Relaxed structures: Hf2SeTe3

In Hf2SeTe3, one Se atom in 6 was replaced by Br, Sb or I. All runs used one cell of 36 atoms, in which the atoms and the lattice relaxed.

Hf2SeTe3 (P-3m1), relaxed in r2SCAN+D3(BJ) (our DFT code):
{"group": "P-3m1", "cell": {"a": 7.8, "c": 6.72}, "sites": [["Hf", "1a", 0, 0, 0], ["Hf", "3e", 0, 0.5, 0], ["Se", "2d", "1/3", "2/3", 0.2178], ["Te", "6i", 0.1666, 0.3332, 0.7341]]}

Hf2SeTe3 (P-3m1), relaxed in rVV10 (our DFT code):
{"group": "P-3m1", "cell": {"a": 7.85, "c": 6.753}, "sites": [["Hf", "1a", 0, 0, 0], ["Hf", "3e", 0, 0.5, 0], ["Se", "2d", "1/3", "2/3", 0.2234], ["Te", "6i", 0.1668, 0.3335, 0.7293]]}

Hf2SeTe3 (P-3m1), relaxed in BEEF-vdW (VASP):
{"group": "P-3m1", "cell": {"a": 7.813, "c": 7.103}, "sites": [["Hf", "1a", 0, 0, 0], ["Hf", "3e", 0, 0.5, 0], ["Se", "2d", "1/3", "2/3", 0.2092], ["Te", "6i", 0.1664, 0.3329, 0.7429]]}

Hf2SeTe3 (P-3m1), relaxed in HSE06+D3(BJ) (our DFT code):
{"group": "P-3m1", "cell": {"a": 7.676, "c": 6.43}, "sites": [["Hf", "1a", 0, 0, 0], ["Hf", "3e", 0, 0.5, 0], ["Se", "2d", "1/3", "2/3", 0.2321], ["Te", "6i", 0.1669, 0.3339, 0.7212]]}

Br substituting for Se in Hf2SeTe3 (P-3m1), 1 in 6, relaxed in r2SCAN+D3(BJ) (our DFT code):
{"group": "R3", "cell": {"a": 13.552, "c": 20.143}, "sites": [["Br", "3a", 0, 0, 0.5937], ["Hf", "9b", 0.0003, 0.3323, 0.6665], ["Hf", "9b", 0.0022, 0.8367, 0.9992], ["Hf", "9b", 0.155, 0.6667, 0.3371], ["Hf", "9b", 0.1657, 0.1634, 0.3323], ["Se", "3a", 0, 0, 0.2587], ["Se", "3a", 0, 0, 0.9256], ["Se", "9b", 0.0041, 0.6706, 0.0743], ["Te", "9b", 0, 0.165, 0.7539], ["Te", "9b", 0.0002, 0.4986, 0.5778], ["Te", "9b", 0.0005, 0.5015, 0.2452], ["Te", "9b", 0.0006, 0.167, 0.4212], ["Te", "9b", 0.166, 0.832, 0.2451], ["Te", "9b", 0.1669, 0.0006, 0.0882]]}

Br substituting for Se in Hf2SeTe3 (P-3m1), 1 in 6, relaxed in rVV10 (our DFT code):
{"group": "R3", "cell": {"a": 13.658, "c": 20.154}, "sites": [["Br", "3a", 0, 0, 0.2588], ["Hf", "9b", 0.0002, 0.3323, 0.3335], ["Hf", "9b", 0.0019, 0.8365, 0.6658], ["Hf", "9b", 0.1547, 0.667, 0.0037], ["Hf", "9b", 0.166, 0.1633, 0.9988], ["Se", "3a", 0, 0, 0.5901], ["Se", "3a", 0, 0, 0.9232], ["Se", "9b", 0.0043, 0.6709, 0.743], ["Te", "9b", 0.0002, 0.1664, 0.0897], ["Te", "9b", 0.1649, 0.0004, 0.4224], ["Te", "9b", 0.165, 0.3334, 0.5759], ["Te", "9b", 0.1656, 0.8322, 0.2433], ["Te", "9b", 0.1662, 0.832, 0.91], ["Te", "9b", 0.1666, 0.0008, 0.7567]]}

Br substituting for Se in Hf2SeTe3 (P-3m1), 1 in 6, relaxed in BEEF-vdW (VASP):
{"group": "R3", "cell": {"a": 13.619, "c": 21.179}, "sites": [["Br", "3a", 0, 0, 0.5967], ["Hf", "9b", 0.0001, 0.3322, 0.6667], ["Hf", "9b", 0.0014, 0.8211, 0.6701], ["Hf", "9b", 0.004, 0.8378, 0.9992], ["Hf", "9b", 0.1651, 0.1636, 0.3323], ["Se", "3a", 0, 0, 0.2613], ["Se", "3a", 0, 0, 0.9282], ["Se", "9b", 0.0045, 0.6711, 0.0717], ["Te", "9b", 0.0004, 0.167, 0.0854], ["Te", "9b", 0.0008, 0.5013, 0.9147], ["Te", "9b", 0.001, 0.1657, 0.7509], ["Te", "9b", 0.0011, 0.5015, 0.248], ["Te", "9b", 0.0013, 0.4986, 0.5806], ["Te", "9b", 0.0018, 0.1677, 0.4184]]}

Br substituting for Se in Hf2SeTe3 (P-3m1), 1 in 6, relaxed in HSE06+D3(BJ) (our DFT code):
{"group": "R3", "cell": {"a": 13.309, "c": 19.266}, "sites": [["Br", "3a", 0, 0, 0.5895], ["Hf", "9b", 0.0002, 0.8226, 0.6704], ["Hf", "9b", 0.0005, 0.3324, 0.6663], ["Hf", "9b", 0.0025, 0.8368, 0.9993], ["Hf", "9b", 0.1656, 0.1637, 0.3322], ["Se", "3a", 0, 0, 0.2535], ["Se", "3a", 0, 0, 0.9204], ["Se", "9b", 0.0039, 0.6703, 0.0794], ["Te", "9b", 0.0004, 0.1653, 0.7586], ["Te", "9b", 0.0006, 0.4993, 0.5733], ["Te", "9b", 0.0008, 0.1673, 0.4255], ["Te", "9b", 0.001, 0.502, 0.2406], ["Te", "9b", 0.1658, 0.8318, 0.2406], ["Te", "9b", 0.1666, 0.0002, 0.0927]]}

Sb substituting for Se in Hf2SeTe3 (P-3m1), 1 in 6, relaxed in r2SCAN+D3(BJ) (our DFT code):
{"group": "R3", "cell": {"a": 13.521, "c": 20.241}, "sites": [["Hf", "9b", 0, 0.8337, 0.6665], ["Hf", "9b", 0.0007, 0.3336, 0.0006], ["Hf", "9b", 0.0007, 0.8332, 0.3341], ["Hf", "9b", 0.1664, 0.6675, 0.6672], ["Sb", "3a", 0, 0, 0.5787], ["Se", "3a", 0, 0, 0.2622], ["Se", "3a", 0, 0, 0.9286], ["Se", "9b", 0.0001, 0.6662, 0.7396], ["Te", "9b", 0, 0.5005, 0.579], ["Te", "9b", 0.0001, 0.1668, 0.0887], ["Te", "9b", 0.0013, 0.5, 0.9121], ["Te", "9b", 0.1663, 0.3346, 0.5787], ["Te", "9b", 0.1664, 0.4997, 0.4214], ["Te", "9b", 0.1667, 0.4999, 0.0888]]}

Sb substituting for Se in Hf2SeTe3 (P-3m1), 1 in 6, relaxed in rVV10 (our DFT code):
{"group": "R3", "cell": {"a": 13.671, "c": 20.122}, "sites": [["Hf", "9b", 0.0007, 0.3334, 0.6671], ["Hf", "9b", 0.0008, 0.8335, 0.0004], ["Hf", "9b", 0.1666, 0.6667, 0.0004], ["Hf", "9b", 0.1667, 0.6675, 0.3339], ["Sb", "3a", 0, 0, 0.2438], ["Se", "3a", 0, 0, 0.593], ["Se", "3a", 0, 0, 0.9263], ["Se", "9b", 0, 0.666, 0.4082], ["Te", "9b", 0, 0.1668, 0.4236], ["Te", "9b", 0.0001, 0.1667, 0.7574], ["Te", "9b", 0.0003, 0.5005, 0.2436], ["Te", "9b", 0.0011, 0.5, 0.5768], ["Te", "9b", 0.1664, 0.0001, 0.0907], ["Te", "9b", 0.1665, 0.3346, 0.2435]]}

Sb substituting for Se in Hf2SeTe3 (P-3m1), 1 in 6, relaxed in BEEF-vdW (VASP):
{"group": "R3", "cell": {"a": 13.607, "c": 21.21}, "sites": [["Hf", "9b", 0, 0.8345, 0.6662], ["Hf", "9b", 0.0007, 0.3336, 0.0006], ["Hf", "9b", 0.001, 0.8333, 0.3344], ["Hf", "9b", 0.1665, 0.6678, 0.6673], ["Sb", "3a", 0, 0, 0.5802], ["Se", "3a", 0, 0, 0.265], ["Se", "3a", 0, 0, 0.9313], ["Se", "9b", 0.0001, 0.6665, 0.4034], ["Te", "9b", 0.0002, 0.1671, 0.086], ["Te", "9b", 0.0014, 0.4997, 0.9149], ["Te", "9b", 0.1659, 0.3345, 0.5815], ["Te", "9b", 0.1663, 0.8329, 0.9153], ["Te", "9b", 0.1663, 0.4996, 0.4186], ["Te", "9b", 0.1665, 0.4996, 0.0864]]}

Sb substituting for Se in Hf2SeTe3 (P-3m1), 1 in 6, relaxed in HSE06+D3(BJ) (our DFT code):
{"group": "R3", "cell": {"a": 13.286, "c": 19.143}, "sites": [["Hf", "9b", 0.0007, 0.8335, 0.0002], ["Hf", "9b", 0.0009, 0.3336, 0.6671], ["Hf", "9b", 0.1663, 0.6668, 0.0006], ["Hf", "9b", 0.1667, 0.6676, 0.3337], ["Sb", "3a", 0, 0, 0.2402], ["Se", "3a", 0, 0, 0.589], ["Se", "3a", 0, 0, 0.9222], ["Se", "9b", 0.001, 0.6676, 0.7454], ["Te", "9b", 0.0001, 0.1665, 0.7606], ["Te", "9b", 0.0002, 0.5007, 0.2402], ["Te", "9b", 0.0007, 0.5002, 0.5735], ["Te", "9b", 0.1656, 0.0001, 0.0942], ["Te", "9b", 0.1665, 0.3344, 0.2401], ["Te", "9b", 0.1667, 0.4999, 0.0937]]}

I substituting for Se in Hf2SeTe3 (P-3m1), 1 in 6, relaxed in r2SCAN+D3(BJ) (our DFT code):
{"group": "R3", "cell": {"a": 13.594, "c": 20.171}, "sites": [["Hf", "9b", 0.0007, 0.3347, 0.9999], ["Hf", "9b", 0.0029, 0.8374, 0.6666], ["Hf", "9b", 0.1528, 0.6668, 0.0039], ["Hf", "9b", 0.1657, 0.1628, 0.9996], ["I", "3a", 0, 0, 0.2496], ["Se", "3a", 0, 0, 0.5932], ["Se", "3a", 0, 0, 0.9264], ["Se", "9b", 0.0056, 0.6721, 0.7413], ["Te", "9b", 0.0002, 0.1644, 0.4195], ["Te", "9b", 0.0004, 0.4986, 0.2451], ["Te", "9b", 0.0012, 0.1682, 0.0878], ["Te", "9b", 0.0016, 0.5019, 0.5791], ["Te", "9b", 0.1661, 0.8309, 0.2457], ["Te", "9b", 0.1672, 0.4992, 0.4218]]}

I substituting for Se in Hf2SeTe3 (P-3m1), 1 in 6, relaxed in rVV10 (our DFT code):
{"group": "R3", "cell": {"a": 13.702, "c": 20.176}, "sites": [["Hf", "9b", 0.0006, 0.3348, 0.3334], ["Hf", "9b", 0.0025, 0.8372, 0.9997], ["Hf", "9b", 0.1523, 0.6672, 0.3374], ["Hf", "9b", 0.166, 0.1626, 0.3327], ["I", "3a", 0, 0, 0.5818], ["Se", "3a", 0, 0, 0.2574], ["Se", "3a", 0, 0, 0.9242], ["Se", "9b", 0.006, 0.6725, 0.0768], ["Te", "9b", 0, 0.4982, 0.5764], ["Te", "9b", 0.0008, 0.1678, 0.4228], ["Te", "9b", 0.0012, 0.5016, 0.9106], ["Te", "9b", 0.1642, 0.0002, 0.7548], ["Te", "9b", 0.1663, 0.8306, 0.5772], ["Te", "9b", 0.1672, 0.0017, 0.0903]]}

I substituting for Se in Hf2SeTe3 (P-3m1), 1 in 6, relaxed in BEEF-vdW (VASP):
{"group": "R3", "cell": {"a": 13.665, "c": 21.188}, "sites": [["Hf", "9b", 0.0004, 0.3325, 0.3335], ["Hf", "9b", 0.0011, 0.8187, 0.3366], ["Hf", "9b", 0.0044, 0.8383, 0.6666], ["Hf", "9b", 0.1651, 0.163, 0.9998], ["I", "3a", 0, 0, 0.2523], ["Se", "3a", 0, 0, 0.5958], ["Se", "3a", 0, 0, 0.929], ["Se", "9b", 0.0057, 0.6723, 0.7387], ["Te", "9b", 0.0009, 0.1646, 0.4162], ["Te", "9b", 0.0011, 0.4985, 0.248], ["Te", "9b", 0.0022, 0.1686, 0.0854], ["Te", "9b", 0.0032, 0.5024, 0.5819], ["Te", "9b", 0.1665, 0.8314, 0.2485], ["Te", "9b", 0.1666, 0.4993, 0.4191]]}

I substituting for Se in Hf2SeTe3 (P-3m1), 1 in 6, relaxed in HSE06+D3(BJ) (our DFT code):
{"group": "R3", "cell": {"a": 13.351, "c": 19.283}, "sites": [["Hf", "9b", 0.0007, 0.3352, 0.333], ["Hf", "9b", 0.0029, 0.8374, 0.9998], ["Hf", "9b", 0.1535, 0.6668, 0.3377], ["Hf", "9b", 0.1657, 0.1631, 0.3327], ["I", "3a", 0, 0, 0.5795], ["Se", "3a", 0, 0, 0.2544], ["Se", "3a", 0, 0, 0.9212], ["Se", "9b", 0.0057, 0.6721, 0.0799], ["Te", "9b", 0.0004, 0.1648, 0.7579], ["Te", "9b", 0.0006, 0.499, 0.5737], ["Te", "9b", 0.0011, 0.5017, 0.9079], ["Te", "9b", 0.0012, 0.1686, 0.4252], ["Te", "9b", 0.1654, 0.8309, 0.5744], ["Te", "9b", 0.1672, 0.0012, 0.0929]]}
